Relaxed structures: Ti4C2SbP

One point defect at a time was put into Ti4C2SbP: P vacancy; Sb-on-P antisite. The perfect cell has 32 atoms. Its lattice was held, and the atoms relaxed.

Ti4C2SbP (P-6m2), relaxed in PBEsol:
{"group": "P-6m2", "cell": {"a": 3.168, "c": 12.297}, "sites": [["C", "2i", "2/3", "1/3", 0.2684], ["P", "1d", "1/3", "2/3", 0.5], ["Sb", "1a", 0, 0, 0], ["Ti", "2g", 0, 0, 0.3627], ["Ti", "2h", "1/3", "2/3", 0.1797]]}

Ti4C2SbP (P-6m2), relaxed in r2SCAN+SOC:
{"group": "P-6m2", "cell": {"a": 3.208, "c": 12.322}, "sites": [["C", "2h", "1/3", "2/3", 0.2683], ["P", "1f", "2/3", "1/3", 0.5], ["Sb", "1a", 0, 0, 0], ["Ti", "2g", 0, 0, 0.3635], ["Ti", "2i", "2/3", "1/3", 0.18]]}

A neutral P vacancy in Ti4C2SbP (P-6m2), 32-atom cell, relaxed in r2SCAN:
{"group": "P-6m2", "cell": {"a": 6.416, "c": 12.326}, "sites": [["C", "2i", "2/3", "1/3", 0.2707], ["C", "6n", 0.1674, 0.3348, 0.2702], ["P", "3k", 0.5016, 0.0033, 0.5], ["Sb", "1c", "1/3", "2/3", 0], ["Sb", "3j", 0.3314, 0.1657, 0], ["Ti", "2g", 0, 0, 0.1832], ["Ti", "2h", "1/3", "2/3", 0.3644], ["Ti", "6n", 0.0008, 0.5004, 0.1806], ["Ti", "6n", 0.3382, 0.1691, 0.3618]]}

A neutral P vacancy in Ti4C2SbP (P-6m2), 32-atom cell, relaxed in PBEsol:
{"group": "P-6m2", "cell": {"a": 6.337, "c": 12.297}, "sites": [["C", "2i", "2/3", "1/3", 0.2707], ["C", "6n", 0.1673, 0.3347, 0.2704], ["P", "3k", 0.5021, 0.0042, 0.5], ["Sb", "1c", "1/3", "2/3", 0], ["Sb", "3j", 0.3317, 0.1658, 0], ["Ti", "2g", 0, 0, 0.1826], ["Ti", "2h", "1/3", "2/3", 0.3643], ["Ti", "6n", 0.0007, 0.5003, 0.1806], ["Ti", "6n", 0.3371, 0.1686, 0.3617]]}

A neutral P vacancy in Ti4C2SbP (P-6m2), 32-atom cell, relaxed in r2SCAN+SOC:
{"group": "P-6m2", "cell": {"a": 6.417, "c": 12.322}, "sites": [["C", "2h", "1/3", "2/3", 0.2706], ["C", "6n", 0.3319, 0.166, 0.2702], ["P", "3k", 0.1683, 0.3367, 0.5], ["Sb", "1a", 0, 0, 0], ["Sb", "3j", 0.501, 0.0019, 0], ["Ti", "2g", 0, 0, 0.3644], ["Ti", "2i", "2/3", "1/3", 0.1831], ["Ti", "6n", 0.0049, 0.5024, 0.3617], ["Ti", "6n", 0.1662, 0.3325, 0.1805]]}

A neutral Sb-on-P antisite in Ti4C2SbP (P-6m2), 32-atom cell, relaxed in r2SCAN:
{"group": "P-6m2", "cell": {"a": 6.416, "c": 12.326}, "sites": [["C", "2i", "2/3", "1/3", 0.2603], ["C", "6n", 0.1671, 0.3342, 0.2642], ["P", "3k", 0.5016, 0.0032, 0.5], ["Sb", "1b", 0, 0, 0.5], ["Sb", "1c", "1/3", "2/3", 0], ["Sb", "3j", 0.3329, 0.1665, 0], ["Ti", "2g", 0, 0, 0.177], ["Ti", "2h", "1/3", "2/3", 0.3614], ["Ti", "6n", 0.0035, 0.5017, 0.1751], ["Ti", "6n", 0.3469, 0.1735, 0.3537]]}

A neutral Sb-on-P antisite in Ti4C2SbP (P-6m2), 32-atom cell, relaxed in PBEsol:
{"group": "P-6m2", "cell": {"a": 6.337, "c": 12.297}, "sites": [["C", "2i", "2/3", "1/3", 0.2597], ["C", "6n", 0.1672, 0.3343, 0.2643], ["P", "3k", 0.502, 0.0039, 0.5], ["Sb", "1b", 0, 0, 0.5], ["Sb", "1c", "1/3", "2/3", 0], ["Sb", "3j", 0.3329, 0.1665, 0], ["Ti", "2g", 0, 0, 0.1767], ["Ti", "2h", "1/3", "2/3", 0.3609], ["Ti", "6n", 0.0034, 0.5017, 0.1749], ["Ti", "6n", 0.3467, 0.1733, 0.3529]]}

A neutral Sb-on-P antisite in Ti4C2SbP (P-6m2), 32-atom cell, relaxed in r2SCAN+SOC:
{"group": "P-6m2", "cell": {"a": 6.417, "c": 12.322}, "sites": [["C", "2h", "1/3", "2/3", 0.2603], ["C", "6n", 0.3324, 0.1662, 0.2642], ["P", "3k", 0.1683, 0.3365, 0.5], ["Sb", "1a", 0, 0, 0], ["Sb", "1f", "2/3", "1/3", 0.5], ["Sb", "3j", 0.5002, 0.0004, 0], ["Ti", "2g", 0, 0, 0.3614], ["Ti", "2i", "2/3", "1/3", 0.177], ["Ti", "6n", 0.0136, 0.5068, 0.3537], ["Ti", "6n", 0.1649, 0.3299, 0.1751]]}
